Magnetic moments of EuPt2C2 (Fddd)

The starting structure is that of PrRu2B2 (Fddd), with Pr replaced by Eu, B replaced by C, and Ru replaced by Pt.

Method
VASP relaxed the atoms and the lattice in PBE+U, with PBE PAW potentials (C, Eu, Pt), a 520 eV cutoff, Gaussian smearing of 0.1 eV, U = 6 eV on Eu f and 6×6×6 k-points along the computed cell's own vectors. The spins are collinear and spin–orbit coupling is left out, so no moment has an orbital part. An atom's moment is the part within a sphere round it, so the atoms' moments needn't add up to the cell's. In a test, a search of spin orders like the one below ended with antiparallel spins for three in four known antiferromagnets, and with parallel ones for seven in eight ferromagnets.

Computing times, on virtual CPUs of a shared Intel Xeon server
Method | k-points | Work | Runs | Total CPU time
PBE+U (VASP) | 6×6×6 | 1 cell of 10 atoms, relaxed | 6 | 23 h
A total includes any relaxation, mostly from another method's geometry, and further runs for band edges, spin states, other properties or references, whose cells and meshes can differ.

A machine-learned potential finds that the relaxed structure, once disturbed, distorts and gains about 126 meV per atom or more. The atoms moved far, or the cell changed much in shape, as it relaxed. So its bonds may not be those of the starting structure. The PBE+U formation energy is against the pure elements, each relaxed by the same method, and has no fitted corrections. In a test on known compounds, such values lay typically 0.05 eV per atom from measured enthalpies, and over 0.18 in one case of ten.

Results
Property | Method and value
Net spin moment of the 10-atom cell | PBE+U gives 13.90 μB
Formation energy | PBE+U gives 0.333 eV/atom
Volume | PBE+U gives 15.13 Å³ per atom

In PBE+U the state given has parallel spins, and no gap or one of under 0.1 eV. Its spins started with sizes of 7 μB on Eu. The crystal was first relaxed from a start with parallel spins, and two other patterns of signs were then tried at that geometry. The first state is the one given. The nearest other had antiparallel spins that cancel, and lay 3 meV per atom of Eu above it. So small a difference leaves the true order open. The relaxation kept the symmetry of the atoms and their starting spins. Any distortions of under 0.02 Å were then averaged out.

As the formation energy is positive, the crystal is unstable against its elements in this method.

Structure
The crystal is orthorhombic, Fddd (No. 70, origin choice 1), with a = 5.446 Å, b = 10.117 Å, c = 10.983 Å. These and the sites are of the conventional cell, and the computed one has 10 atoms.

Element | Site | Position | Spin moment in PBE+U (μB)
C | 16g | 0, 0, 0.1334 | −0.02
Eu | 8b | 0, 0, 1/2 | 6.69
Pt | 16f | 0, 0.1658, 0 | −0.02